Computed properties of LaPdSn (F-43m)

This crystal was built from ThNiSn (F-43m) by replacing Ni by Pd, then replacing Th by La.

How was it computed?
The geometry is from r2SCAN (our DFT code, 500 eV cutoff) under symmetry constraints. Values from PBEsol (VASP), the machine-learned potential MACE-MPA-0 and LDA (our DFT code) follow a separate relaxation.

Computing times, on virtual CPUs of a shared Intel Xeon (Granite Rapids) server
Method | k-points | One run
r2SCAN (our DFT code) | 10×10×10 | 44 s on 1 CPU
r2SCAN (VASP) | 10×10×10 | not given
PBEsol (VASP) | 10×10×10 | not given
LDA (our DFT code) | 10×10×10 | 10 s on 1 CPU
r2SCAN+rVV10 (VASP) | 10×10×10 | not given
MACE-MPA-0 | n/a | under 1 s on 1 CPU
One run is the wall time to compute the 3-atom cell from scratch, at fixed geometry with those k-points, plus any analysis of its bands, orbitals and charges, which differs between methods.

The Fermi velocity is from interpolated bands, which at times puts it 10 to 20% too low. The density of states is a broadened average over interpolated bands, and can be 20% or more from the value at the Fermi level itself.

Where are the atoms?
The crystal is cubic (F-43m). Its primitive cell in extended XYZ format, in Å:
3
Lattice="0 3.4312 3.4312 3.4312 0 3.4312 3.4312 3.4312 0" pbc="T T T"
Pd 0 0 0
Sn 1.716 1.716 1.716
La 5.147 5.147 5.147

What does the calculation predict?
Formation energy (eV/atom): r2SCAN gives −0.865, PBEsol gives −0.809, MACE-MPA-0 gives −0.849, LDA gives −0.811
Volume per atom (Å³): r2SCAN gives 26.93, PBEsol gives 25.91, MACE-MPA-0 gives 27.66, LDA gives 25.22
Bulk modulus (GPa): PBEsol gives 79, LDA gives 85
Density of states at E_F (states/eV per atom): r2SCAN gives 1.70, PBEsol gives 1.68, LDA gives 1.64
Highest phonon at Γ (cm⁻¹): r2SCAN gives 133, PBEsol gives 137, MACE-MPA-0 gives 111, LDA gives 140
Mean Fermi velocity (10⁵ m/s): r2SCAN gives 1.9, PBEsol gives 2.0, LDA gives 2.0

It has no band gap in r2SCAN.

What is known of its stability?
At 0 K, r2SCAN finds no imaginary vibration at the zone centre, though MACE-MPA-0 finds it unstable, with imaginary vibration at the zone centre (down to 42i cm⁻¹).